Relaxed structures: BiSbIBr5

Biaxial strain was applied to a sheet of BiSbIBr5 in its plane. Positive strain is tensile. Only the atoms relaxed in the strained cells.

A sheet of BiSbIBr5, +0.75% biaxial strain in its plane, relaxed in PBE (VASP):
8
Lattice="7.356 -0.0029 0 -3.6806 6.4967 0 0 0 16.3764" pbc="T T F"
I 2.569 0.028 6.342
Br -1.326 2.34 6.568
Br 2.412 4.134 6.582
Sb 3.676 2.171 8.216
Bi -0.004 4.328 8.208
Br 4.66 0.043 9.84
Br 1.399 2.34 9.868
Br 4.996 4.094 9.881

A sheet of BiSbIBr5, +1.5% biaxial strain in its plane, relaxed in PBE (VASP):
8
Lattice="7.4108 -0.0029 0 -3.708 6.5451 0 0 0 16.3764" pbc="T T F"
I 2.606 0.027 6.352
Br -1.342 2.377 6.573
Br 2.417 4.147 6.587
Sb 3.703 2.188 8.218
Bi -0.005 4.359 8.207
Br 4.673 0.046 9.832
Br 1.424 2.374 9.863
Br 5.044 4.107 9.875

A sheet of BiSbIBr5, +2.25% biaxial strain in its plane, relaxed in PBE (VASP):
8
Lattice="7.4656 -0.0029 0 -3.7354 6.5934 0 0 0 16.3764" pbc="T T F"
I 2.643 0.024 6.36
Br -1.357 2.416 6.576
Br 2.422 4.16 6.591
Sb 3.729 2.205 8.222
Bi -0.007 4.39 8.203
Br 4.684 0.05 9.825
Br 1.451 2.406 9.857
Br 5.091 4.117 9.871
